AgCuSn (Cc)

AgCuSn was built from AgCuAl (Cc; itself made from Al by substitution) by replacing Al by Sn.

Method
PBEsol: plane-wave DFT, gave the structure
PET-OMat-S: machine-learned potential, relaxed for itself

Computing times, on virtual CPUs of a shared AMD EPYC server
Method | k-points | One run
PBEsol | 10×10×9 | 3.1 min on 1 CPU
HSE06 | 8×8×7 | 80 s on 8 CPUs
PET-OMat-S | n/a | under 1 s on 1 CPU
One run is the wall time to compute the 6-atom cell from scratch, at fixed geometry with those k-points, plus any analysis of its bands, orbitals and charges, which differs between methods.

A machine-learned potential finds that this structure, once disturbed, distorts and gains at least 7 meV per atom. The plasma energy is the unscreened one, from the bands' slopes on the Fermi surface, which was sampled on a fine grid of its own, and not on the k-mesh. It is not the plasmon's energy, which is shifted by transitions between bands. Among metals that have been measured, Drude fits to optical data mostly come within 10% of such values for simple and noble metals. They are up to about 40% lower for transition metals and their compounds, and lower still for strongly correlated ones. The mean over directions is a root mean square. The product ρλ of resistivity and mean free path follows from the Fermi surface alone, which was sampled on a fine grid of its own, and not on the k-mesh. It assumes one mean free path λ for all electrons, and gives neither ρ nor λ by itself. The smaller it is, the less resistivity a thin film's or wire's surfaces add. As a guide to real films it is rough: among metals that have been measured, fits to resistivity against thickness match it for some, and are larger for most, at times tenfold. The mean over directions is a harmonic one.

Structure
The crystal is monoclinic (Cc). Its primitive cell in JSON:
{"lattice_angstrom": [[4.2289, -2.4379, -0.1721], [4.2289, 2.4379, -0.1721], [-2.9963, 0.0, 5.1321]], "species": ["Sn", "Sn", "Cu", "Cu", "Ag", "Ag"], "fractional": [[0.7275, 0.9385, 0.7569], [0.9385, 0.7275, 0.2569], [0.4037, 0.5949, 0.7515], [0.5949, 0.4037, 0.2515], [0.065, 0.2704, 0.7416], [0.2704, 0.065, 0.2416]]}

Properties
Property | Method and value
Formation energy (eV/atom) | PBEsol gives 0.081, PET-OMat-S gives 0.091
Volume per atom (Å³) | PBEsol gives 17.22, PET-OMat-S gives 18.20
Drude plasma energy (mean over directions), in eV | PBEsol gives 6.27
Resistivity times mean free path, ρλ (mean over directions), in 10⁻¹⁶ Ω m² | PBEsol gives 12.5

It has no band gap in PBEsol. It has none in HSE06 either. r2SCAN in a DFT program has no result, as its relaxation didn't settle in 14 steps.

Stability
At 0 K, PBEsol finds a vibration that is very soft or unstable. In PBEsol it is unstable against its elements.